Relaxed structures: Cr

In pure Cr, a fraction x of the Cr atoms was replaced by W. Every composition used one cell of 4 atoms, and the atoms and the lattice relaxed.

CrW (Pm-3m), relaxed in r2SCAN (VASP) (doubtful):
{"group": "Pm-3m", "cell": {"a": 3.0}, "sites": [["Cr", "1b", 0.5, 0.5, 0.5], ["W", "1a", 0, 0, 0]]}

CrW3 (Fm-3m), relaxed in PBE (GPAW):
{"group": "Fm-3m", "cell": {"a": 6.227}, "sites": [["Cr", "4a", 0, 0, 0], ["W", "4b", 0, 0, 0.5], ["W", "8c", 0.25, 0.25, 0.25]]}

W (Im-3m), relaxed in PBE (GPAW):
{"group": "Im-3m", "cell": {"a": 3.183}, "sites": [["W", "2a", 0, 0, 0]]}

W (Im-3m), relaxed in r2SCAN (VASP):
{"group": "Im-3m", "cell": {"a": 3.156}, "sites": [["W", "2a", 0, 0, 0]]}
